Crystal record: BaTa2Se6 (C2/m)

This crystal was modelled from BaTa2S6 (C2/m) by replacing S by Se.

Structure relaxed by HSE06 in the program VASP. Relaxed separately: r2SCAN (VASP) and the machine-learned potential PET-MAD-S 1.6.

Computing times, on virtual CPUs of a shared Intel Xeon server
Method | k-points | One run
HSE06 (VASP) | 3×3×2 | not given
r2SCAN (VASP) | 6×6×3 | not given
rSCAN (GPAW) | 6×6×3 | 12 min on 8 CPUs
DD-RSH-CAM (VASP) | 3×3×2 | not given
PET-MAD-S 1.6 | n/a | under 1 s on 1 CPU
One run is the wall time to compute the 9-atom cell from scratch, at fixed geometry with those k-points, plus any analysis of its bands, orbitals and charges, which differs between methods. One run of DD-RSH-CAM (VASP) leaves out the run for its permittivity. Semilocal runs correct the energies, forces and stresses of HSE06 (VASP) for a coarse k-mesh, and a single run's time leaves them out.

A machine-learned potential finds that this structure, once disturbed, distorts and gains at least 22 meV per atom. The HSE06 k-mesh is coarse, which can put its gap about 0.05 eV off.

Property | Method and value
Band gap (eV) | HSE06 gives 1.42, r2SCAN gives 1.03
Formation energy (eV/atom) | HSE06 gives −1.037, r2SCAN gives −1.077, PET-MAD-S 1.6 gives −1.068
Volume per atom (Å³) | HSE06 gives 30.83, r2SCAN gives 30.96, PET-MAD-S 1.6 gives 30.63
Bulk modulus (GPa) | PET-MAD-S 1.6 gives 33
Harmonic-mean electron mass (m_e) | HSE06 gives 0.784
Harmonic-mean hole mass (m_e) | HSE06 gives 0.41, r2SCAN gives 0.41

In HSE06 the valence edge is mainly Se p. PBEsol in the program VASP disagrees on the band gap, giving 0.64 eV.

At 0 K, PET-MAD-S 1.6 finds it unstable, with imaginary vibration in a supercell of 36 atoms (down to 29i cm⁻¹).

The crystal is monoclinic (C2/m). Its primitive cell in extended XYZ format, in Å:
9
Lattice="2.3125 -2.467 5.7754 2.3125 2.467 5.7754 -9.8017 0 -0.1651" pbc="T T T"
Se -6.549 0 -0.089
Se 1.373 0 11.474
Se -3.035 0 3.489
Se -2.142 0 7.897
Se -7.015 0 3.5
Se 1.839 0 7.886
Ba 0 0 0
Ta -5.23 0 1.924
Ta 0.053 0 9.461